Tetragonal CuCd2AlS4 from first principles

This crystal was modelled from CuHg2AlS4 (I-4) by replacing Hg by Cd.

The geometry is from HSE06 (our DFT code, 420 eV cutoff) under symmetry constraints. Values from r2SCAN (our DFT code) and the machine-learned potential PET-OMAD-S follow a separate relaxation.

Computing times, on virtual CPUs of a shared AMD EPYC server
Method | k-points | One run
HSE06 (our DFT code) | 6×6×6 | 79 s on 4 CPUs
r2SCAN (our DFT code) | 6×6×6 | 62 s on 1 CPU
r2SCAN+D4 (our DFT code) | 6×6×6 | 30 s on 1 CPU
TASK (GPAW) | 6×6×6 | not given
B3PW91 (VASP) | 3×3×3 | not given
PET-OMAD-S | n/a | under 1 s on 1 CPU
One run is the wall time to compute the 8-atom cell from scratch, at fixed geometry with those k-points, plus any analysis of its bands, orbitals and charges, which differs between methods. Semilocal runs correct the energies, forces and stresses of B3PW91 (VASP) for a coarse k-mesh, and a single run's time leaves them out.

The formation energy's elemental references include the S8 molecule.

The crystal is tetragonal (I-4). Its primitive cell in POSCAR format:
CuCd2AlS4
1.0
-2.8082 2.8082 5.5314
2.8082 -2.8082 5.5314
2.8082 2.8082 -5.5314
Al S Cu Cd
1 4 1 2
Direct
0.75 0.25 0.5
0.6591 0.1297 0.0435
0.8703 0.9139 0.5294
0.0861 0.6155 0.9565
0.3845 0.3409 0.4706
0 0 0
0.5 0.5 0
0.25 0.75 0.5

Al has 4 S at 2.27 Å; Cd has 4 S at 2.54 to 2.55 Å; Cu has 4 S at 2.35 Å.

Band gap (eV): HSE06 gives 2.22, r2SCAN gives 1.33
Formation energy (eV/atom): HSE06 gives −0.880, r2SCAN gives −0.903, PET-OMAD-S gives −0.733
Volume per atom (Å³): HSE06 gives 21.81, r2SCAN gives 21.56, PET-OMAD-S gives 21.09
Bulk modulus (GPa): PET-OMAD-S gives 72
Harmonic-mean electron mass (m_e): r2SCAN gives 0.190

In HSE06 the gap is direct. Local-orbital rev-vdW-DF2 in the program CP2K disagrees on the band gap, giving 0.76 eV.

At 0 K, HSE06 finds no imaginary vibration at the zone centre, though local-orbital rev-vdW-DF2 in the program CP2K finds it unstable against strain.